Relaxed structures: GdB4

In GdB4, one Gd atom in 8 was replaced by Ca or Zr. All runs used one cell of 40 atoms, in which the atoms and the lattice relaxed.

GdB4 (P4/mbm), spin-polarized, relaxed in HSE06:
{"group": "P4/mbm", "cell": {"a": 7.123, "c": 4.037}, "sites": [["B", "4e", 0, 0, 0.2039], ["B", "4h", 0.0873, 0.5873, 0.5], ["B", "8j", 0.0387, 0.8249, 0.5], ["Gd", "4g", 0.1826, 0.3174, 0]]}

Ca substituting for Gd in GdB4 (P4/mbm), 1 in 8, spin-polarized, relaxed in PBEsol:
{"group": "Imm2", "cell": {"a": 8.032, "b": 10.026, "c": 10.035}, "sites": [["B", "4c", 0.2476, 0, 0.8363], ["B", "4c", 0.2485, 0, 0.6627], ["B", "8e", 0.1015, 0.2515, 0.5004], ["B", "8e", 0.1016, 0.2502, 0.9999], ["B", "8e", 0.2469, 0.0871, 0.2503], ["B", "8e", 0.2492, 0.1812, 0.3927], ["B", "8e", 0.2495, 0.181, 0.1073], ["B", "8e", 0.2496, 0.1429, 0.5684], ["B", "8e", 0.2497, 0.1425, 0.931], ["Ca", "2b", 0, 0.5, 0.5678], ["Gd", "2a", 0, 0, 0.0662], ["Gd", "2a", 0, 0, 0.4341], ["Gd", "2b", 0, 0.5, 0.9342], ["Gd", "4d", 0, 0.1843, 0.7495], ["Gd", "4d", 0, 0.3161, 0.2502]]}

Ca substituting for Gd in GdB4 (P4/mbm), 1 in 8, spin-polarized, relaxed in r2SCAN:
{"group": "Imm2", "cell": {"a": 8.096, "b": 10.088, "c": 10.099}, "sites": [["B", "4c", 0.248, 0, 0.8367], ["B", "4c", 0.2487, 0, 0.6623], ["B", "8e", 0.1016, 0.2516, 0.5004], ["B", "8e", 0.1018, 0.2501, 0], ["B", "8e", 0.2477, 0.0874, 0.2504], ["B", "8e", 0.2493, 0.1816, 0.3932], ["B", "8e", 0.2496, 0.1434, 0.568], ["B", "8e", 0.2499, 0.1812, 0.1068], ["B", "8e", 0.2499, 0.1429, 0.9314], ["Ca", "2b", 0, 0.5, 0.5687], ["Gd", "2a", 0, 0, 0.0677], ["Gd", "2a", 0, 0, 0.4327], ["Gd", "2b", 0, 0.5, 0.9327], ["Gd", "4d", 0, 0.1829, 0.7495], ["Gd", "4d", 0, 0.3176, 0.2502]]}

Ca substituting for Gd in GdB4 (P4/mbm), 1 in 8, spin-polarized, relaxed in HSE06:
{"group": "Imm2", "cell": {"a": 8.082, "b": 10.07, "c": 10.082}, "sites": [["B", "4c", 0.248, 0.5, 0.1635], ["B", "4c", 0.2487, 0.5, 0.3374], ["B", "8e", 0.1019, 0.2483, 0.4996], ["B", "8e", 0.102, 0.2499, 0], ["B", "8e", 0.2476, 0.4129, 0.7496], ["B", "8e", 0.2493, 0.3184, 0.6067], ["B", "8e", 0.2496, 0.3565, 0.4321], ["B", "8e", 0.2499, 0.3187, 0.8934], ["B", "8e", 0.2499, 0.357, 0.0685], ["Ca", "2a", 0, 0, 0.4307], ["Gd", "2a", 0, 0, 0.0675], ["Gd", "2b", 0, 0.5, 0.5675], ["Gd", "2b", 0, 0.5, 0.932], ["Gd", "4d", 0, 0.1821, 0.7498], ["Gd", "4d", 0, 0.3173, 0.2505]]}

Zr substituting for Gd in GdB4 (P4/mbm), 1 in 8, spin-polarized, relaxed in PBEsol:
{"group": "Imm2", "cell": {"a": 7.986, "b": 9.953, "c": 10.027}, "sites": [["B", "4c", 0.2491, 0.5, 0.3353], ["B", "4c", 0.2498, 0, 0.6623], ["B", "8e", 0.101, 0.2513, 0.4993], ["B", "8e", 0.1019, 0.2477, 0.0008], ["B", "8e", 0.2459, 0.4128, 0.7501], ["B", "8e", 0.2476, 0.3211, 0.6073], ["B", "8e", 0.2486, 0.3177, 0.8929], ["B", "8e", 0.2493, 0.3597, 0.4314], ["B", "8e", 0.2495, 0.1435, 0.5686], ["Gd", "2a", 0, 0, 0.0677], ["Gd", "2a", 0, 0, 0.4348], ["Gd", "2b", 0, 0.5, 0.9339], ["Gd", "4d", 0, 0.1857, 0.7497], ["Gd", "4d", 0, 0.3168, 0.2501], ["Zr", "2b", 0, 0.5, 0.567]]}

Zr substituting for Gd in GdB4 (P4/mbm), 1 in 8, spin-polarized, relaxed in r2SCAN:
{"group": "Imm2", "cell": {"a": 8.054, "b": 10.013, "c": 10.087}, "sites": [["B", "4c", 0.2494, 0.5, 0.336], ["B", "4c", 0.2497, 0, 0.6619], ["B", "8e", 0.1012, 0.2515, 0.4994], ["B", "8e", 0.1022, 0.2478, 0.0007], ["B", "8e", 0.2465, 0.4124, 0.75], ["B", "8e", 0.2477, 0.3208, 0.6069], ["B", "8e", 0.2487, 0.3175, 0.8934], ["B", "8e", 0.2495, 0.3593, 0.4318], ["B", "8e", 0.2495, 0.1439, 0.5682], ["Gd", "2a", 0, 0, 0.0691], ["Gd", "2a", 0, 0, 0.4334], ["Gd", "2b", 0, 0.5, 0.9319], ["Gd", "4d", 0, 0.1844, 0.7496], ["Gd", "4d", 0, 0.3184, 0.2502], ["Zr", "2b", 0, 0.5, 0.5688]]}

Zr substituting for Gd in GdB4 (P4/mbm), 1 in 8, spin-polarized, relaxed in HSE06:
{"group": "Imm2", "cell": {"a": 8.034, "b": 9.991, "c": 10.069}, "sites": [["B", "4c", 0.2492, 0.5, 0.3357], ["B", "4c", 0.2498, 0, 0.6621], ["B", "8e", 0.1014, 0.2515, 0.4994], ["B", "8e", 0.1024, 0.2477, 0.0008], ["B", "8e", 0.2462, 0.4126, 0.75], ["B", "8e", 0.2476, 0.3208, 0.6068], ["B", "8e", 0.2486, 0.3173, 0.8935], ["B", "8e", 0.2494, 0.3594, 0.4319], ["B", "8e", 0.2496, 0.144, 0.5681], ["Gd", "2a", 0, 0, 0.0693], ["Gd", "2a", 0, 0, 0.4334], ["Gd", "2b", 0, 0.5, 0.9318], ["Gd", "4d", 0, 0.1843, 0.7496], ["Gd", "4d", 0, 0.3184, 0.2502], ["Zr", "2b", 0, 0.5, 0.5684]]}
